Relaxed structures: IrTe2

The amount of Al in strained IrTe2 was varied, by putting it in place of one Ir atom in cells of 24 and 12 atoms. In each cell the atoms and the lattice normal to the strained plane relaxed.

IrTe2 (C2/m), under +0.75% of biaxial strain in the (11-20) plane, relaxed in PBE+D3(BJ) (VASP):
{"group": "C2/m", "cell": {"a": 6.874, "b": 3.913, "c": 5.33, "beta": 90.0}, "sites": [["Ir", "2a", 0, 0, 0], ["Te", "4i", 0.1687, 0.5, 0.2584]]}

IrTe2 (C2/m), under +0.75% of biaxial strain in the (11-20) plane, relaxed in r2SCAN+rVV10 (VASP):
{"group": "C2/m", "cell": {"a": 6.874, "b": 3.955, "c": 5.33, "beta": 90.0}, "sites": [["Ir", "2a", 0, 0, 0], ["Te", "4i", 0.1672, 0.5, 0.2541]]}

IrTe2 (C2/m), under +0.75% of biaxial strain in the (11-20) plane, relaxed in optB88-vdW (SIESTA):
{"group": "C2/m", "cell": {"a": 6.874, "b": 4.088, "c": 5.33, "beta": 90.0}, "sites": [["Ir", "2a", 0, 0, 0], ["Te", "4i", 0.1627, 0.5, 0.2602]]}

Al substituting for Ir in IrTe2 (C2/m), under +0.75% of biaxial strain in the (11-20) plane, 12.5% Al, relaxed in PBE+D3(BJ) (VASP):
{"group": "C2/m", "cell": {"a": 10.66, "b": 15.829, "c": 8.698, "beta": 127.79}, "sites": [["Al", "2a", 0, 0, 0], ["Ir", "2b", 0, 0.5, 0], ["Ir", "4g", 0, 0.2495, 0], ["Ir", "8j", 0.249, 0.3754, 0.4979], ["Te", "4i", 0.0355, 0.5, 0.33], ["Te", "4i", 0.0422, 0, 0.3505], ["Te", "8j", 0.0386, 0.2505, 0.3328], ["Te", "8j", 0.2098, 0.3744, 0.1661], ["Te", "8j", 0.2203, 0.13, 0.1747]]}

Al substituting for Ir in IrTe2 (C2/m), under +0.75% of biaxial strain in the (11-20) plane, 12.5% Al, relaxed in optB88-vdW (SIESTA):
{"group": "C2/m", "cell": {"a": 10.66, "b": 16.514, "c": 8.698, "beta": 127.79}, "sites": [["Al", "2a", 0, 0, 0], ["Ir", "2b", 0, 0.5, 0], ["Ir", "4g", 0, 0.2496, 0], ["Ir", "8j", 0.2481, 0.3755, 0.4964], ["Te", "4i", 0.0357, 0.5, 0.3349], ["Te", "4i", 0.0459, 0, 0.3549], ["Te", "8j", 0.0404, 0.25, 0.3381], ["Te", "8j", 0.2087, 0.3746, 0.1597], ["Te", "8j", 0.2185, 0.1309, 0.1706]]}

Al substituting for Ir in IrTe2 (C2/m), under +0.75% of biaxial strain in the (11-20) plane, 25% Al, relaxed in PBE+D3(BJ) (VASP):
{"group": "C2/m", "cell": {"a": 10.66, "b": 7.951, "c": 8.698, "beta": 127.79}, "sites": [["Al", "2a", 0, 0, 0], ["Ir", "2b", 0, 0.5, 0], ["Ir", "4f", 0.25, 0.25, 0.5], ["Te", "4i", 0.0382, 0.5, 0.3341], ["Te", "4i", 0.0402, 0, 0.3433], ["Te", "8j", 0.2189, 0.2593, 0.1741]]}

Al substituting for Ir in IrTe2 (C2/m), under +0.75% of biaxial strain in the (11-20) plane, 25% Al, relaxed in r2SCAN+rVV10 (VASP):
{"group": "C2/m", "cell": {"a": 10.66, "b": 8.05, "c": 8.698, "beta": 127.79}, "sites": [["Al", "2a", 0, 0, 0], ["Ir", "2b", 0, 0.5, 0], ["Ir", "4f", 0.25, 0.25, 0.5], ["Te", "4i", 0.0417, 0.5, 0.3366], ["Te", "4i", 0.0436, 0, 0.3461], ["Te", "8j", 0.2157, 0.2601, 0.1726]]}

Al substituting for Ir in IrTe2 (C2/m), under +0.75% of biaxial strain in the (11-20) plane, 25% Al, relaxed in optB88-vdW (SIESTA):
{"group": "C2/m", "cell": {"a": 10.66, "b": 8.3, "c": 8.698, "beta": 127.79}, "sites": [["Al", "2a", 0, 0, 0], ["Ir", "2b", 0, 0.5, 0], ["Ir", "4f", 0.25, 0.25, 0.5], ["Te", "4i", 0.0396, 0.5, 0.3397], ["Te", "4i", 0.0432, 0, 0.347], ["Te", "8j", 0.2172, 0.2606, 0.1688]]}
